Relaxed structures: Hf3ZrSSe7

Sheets with different numbers of (100) layers were taken from layered Hf3ZrSSe7, stacked as in the bulk. Indices refer to the conventional cell of the ordered crystal (Cm). Each sheet stands free in vacuum, and its atoms and in-plane lattice relaxed.

Hf3ZrSSe7 (Cm), relaxed in PBE+D3(BJ) (GPAW):
{"group": "Cm", "cell": {"a": 13.684, "b": 3.711, "c": 12.834, "beta": 118.03}, "sites": [["Hf", "2a", 0.0013, 0.5, 0.2514], ["Hf", "2a", 0.0035, 0, 0.5034], ["Hf", "2a", 0.4998, 0.5, 0.9995], ["S", "2a", 0.1191, 0.5, 0.6417], ["Se", "2a", 0.1316, 0.5, 0.1489], ["Se", "2a", 0.1334, 0, 0.9004], ["Se", "2a", 0.1335, 0, 0.4012], ["Se", "2a", 0.368, 0.5, 0.5999], ["Se", "2a", 0.3681, 0, 0.85], ["Se", "2a", 0.3696, 0.5, 0.1022], ["Se", "2a", 0.3702, 0, 0.3522], ["Zr", "2a", 0.0019, 0.5, 0.7491]]}

A sheet of Hf3ZrSSe7 (Cm), 1 layer, relaxed in PBE+D3(BJ) (GPAW):
12
Lattice="3.7306 0 0 0 12.8792 0 0 0 16.2089" pbc="T T F"
Se 0 2.148 6.542
Se 1.865 5.355 6.502
Se 0 8.588 6.486
Se 1.865 11.82 6.534
Hf 1.865 3.231 8.12
Hf 0 6.457 8.1
Zr 1.865 9.635 8.112
Hf 0 12.877 8.132
S 1.865 7.484 9.492
Se 1.865 1.08 9.716
Se 0 4.323 9.704
Se 0 10.718 9.713

A sheet of Hf3ZrSSe7 (Cm), 2 layers, relaxed in PBE+D3(BJ) (GPAW):
24
Lattice="3.7231 0 0 0 12.8541 0 0 0 22.2506" pbc="T T F"
Se 0 2.147 6.502
Se 1.862 5.366 6.504
Se 0 8.565 6.494
Se 1.862 11.777 6.507
Hf 1.862 3.223 8.088
Hf 0 6.446 8.118
Zr 1.862 9.615 8.121
Hf 0 12.852 8.092
S 1.862 7.473 9.519
Se 1.862 1.074 9.675
Se 0 4.294 9.684
Se 0 10.714 9.702
Se 1.862 5.347 12.542
Se 0 2.13 12.574
Se 0 8.571 12.567
Se 1.862 11.788 12.595
Hf 0 0.006 14.182
Hf 1.862 3.227 14.171
Zr 0 6.399 14.157
Hf 1.862 9.63 14.166
S 0 4.26 15.558
Se 1.862 1.092 15.772
Se 1.862 7.484 15.761
Se 0 10.701 15.76
